Relaxed structures: InGa2Sn

Films of InGa2Sn with (100) faces were cut to different thicknesses. Each has the bulk's composition, and bare surfaces. Indices refer to the conventional cell of the ordered crystal (P4/nmm). On the tetragonal axes of the simpler crystal in which Ga and Sn aren't told apart, (100) is of the type {110}. The in-plane lattice was held at the bulk's, and all atoms relaxed.

InGa2Sn (P4/nmm), relaxed in r2SCAN:
{"group": "P4/nmm", "origin": 2, "cell": {"a": 4.954, "c": 7.476}, "sites": [["Ga", "2b", 0.25, 0.75, 0.5], ["Ga", "2c", 0.25, 0.25, 0.7167], ["In", "2a", 0.25, 0.75, 0], ["Sn", "2c", 0.25, 0.25, 0.2872]]}

The (100) surface of InGa2Sn (P4/nmm), 4.9 Å film, relaxed in PBEsol:
8
Lattice="4.9144 0 0 0 7.3943 0 0 0 15.4572" pbc="T T F"
Sn 0 2.313 6.177
Ga 2.457 4.08 6.441
In 2.457 7.189 6.593
Ga 0 5.222 7.034
Ga 2.457 2.172 8.423
In 0 0.206 8.864
Ga 0 3.315 9.016
Sn 2.457 5.082 9.28

The (100) surface of InGa2Sn (P4/nmm), 4.9 Å film, relaxed in r2SCAN:
8
Lattice="4.9539 0 0 0 7.4763 0 0 0 15.4572" pbc="T T F"
Sn 0 2.573 6.086
Ga 2.477 4.284 6.476
In 2.477 7.251 6.452
Ga 0 5.329 7.245
Ga 2.477 2.147 8.212
In 0 0.225 9.005
Ga 0 3.192 8.982
Sn 2.477 4.903 9.372

The (100) surface of InGa2Sn (P4/nmm), 7.4 Å film, relaxed in PBEsol:
12
Lattice="4.9144 0 0 0 7.3943 0 0 0 17.9143" pbc="T T F"
In 2.457 7.324 6.439
Sn 0 2.031 6.548
Ga 2.457 3.762 6.557
Ga 0 5.357 6.667
In 0 0.085 8.957
Ga 2.457 2.009 8.957
Ga 0 3.614 8.957
Sn 2.457 5.427 8.957
Ga 0 5.357 11.247
Sn 0 2.031 11.366
Ga 2.457 3.762 11.357
In 2.457 7.324 11.475

The (100) surface of InGa2Sn (P4/nmm), 7.4 Å film, relaxed in r2SCAN:
12
Lattice="4.9539 0 0 0 7.4763 0 0 0 17.9143" pbc="T T F"
In 2.477 7.364 6.391
Sn 0 2.093 6.541
Ga 2.477 3.815 6.553
Ga 0 5.357 6.655
In 0 0.117 8.957
Ga 2.477 2.071 8.957
Ga 0 3.667 8.957
Sn 2.477 5.504 8.957
Ga 0 5.357 11.26
Sn 0 2.093 11.373
Ga 2.477 3.815 11.362
In 2.477 7.364 11.523

The (100) surface of InGa2Sn (P4/nmm), 9.8 Å film, relaxed in PBEsol:
16
Lattice="4.9144 0 0 0 7.3943 0 0 0 20.3715" pbc="T T F"
In 2.457 0.135 6.363
Sn 0 2.436 6.526
Ga 2.457 4.122 6.689
Ga 0 5.548 6.689
In 0 0.263 8.702
Ga 2.457 2.229 8.767
Ga 0 3.881 9.125
Sn 2.457 5.676 9.104
Ga 2.457 3.513 11.247
Sn 0 1.718 11.267
Ga 0 5.165 11.605
In 2.457 7.132 11.669
Ga 2.457 1.846 13.682
Ga 0 3.272 13.683
Sn 2.457 4.958 13.846
In 0 7.26 14.009
